Monoclinic La2Si2O7 from first principles

This crystal was derived from Y2Si2O7 (C2/m) by replacing Y by La.

The geometry is from r2SCAN (VASP, 520 eV cutoff) under symmetry constraints. Single-point runs followed with the hybrid HSE06 (Quantum ESPRESSO). Values from PBEsol (VASP) and the machine-learned potential MACE-MPA-0 follow a separate relaxation.

Computing times, on virtual CPUs of a shared Intel Xeon server
Method | k-points | One run
r2SCAN (VASP) | 5×5×5 | not given
PBEsol (VASP) | 5×5×5 | not given
mBJ (VASP) | 5×5×5 | not given
r2SCANh (VASP) | 3×3×3 | not given
HSE06 (Quantum ESPRESSO) | 3×3×3 | 7.9 min on 16 CPUs
HSE06+BSE (VASP) | 4×4×5 | not given
MACE-MPA-0 | n/a | under 1 s on 1 CPU
One run is the wall time to compute the 11-atom cell from scratch, at fixed geometry with those k-points, plus any analysis of its bands, orbitals and charges, which differs between methods. The time of a method with +BSE in its name includes its semilocal bands and screening, but not the run whose gap it borrows.

Monoclinic, C2/m (No. 12), with a = 7.262 Å, b = 9.486 Å, c = 4.772 Å, β = 100.8°
O 2c (0, 0, 1/2), 4i (0.635, 0, 0.285), 8j (0.235, 0.142, 0.234)
Si 4i (0.212, 0, 0.420)
La 4g (0, 0.303, 0)

La has 6 O at 2.40 to 2.46 Å; Si has 4 O at 1.62 to 1.65 Å.

Property | Method and value
Band gap (eV) | r2SCAN gives 5.11, HSE06 gives 6.19, PBEsol gives 4.58
Formation energy (eV/atom) | r2SCAN gives −3.482, PBEsol gives −3.269, MACE-MPA-0 gives −3.362
Volume per atom (Å³) | r2SCAN gives 14.68, PBEsol gives 14.55, MACE-MPA-0 gives 14.96
Mean static permittivity | PBEsol gives 10.9
Harmonic-mean electron mass (m_e) | r2SCAN gives 0.666, PBEsol gives 0.614
Mean electronic permittivity | PBEsol gives 3.40

In r2SCAN the gap is indirect; the valence edge is mainly O p. LDA in the program GPAW has no result, as it didn't converge within the allowed steps.

At 0 K, r2SCAN finds it unstable against strain, though BEEF-vdW in the program VASP finds no imaginary vibration at the zone centre.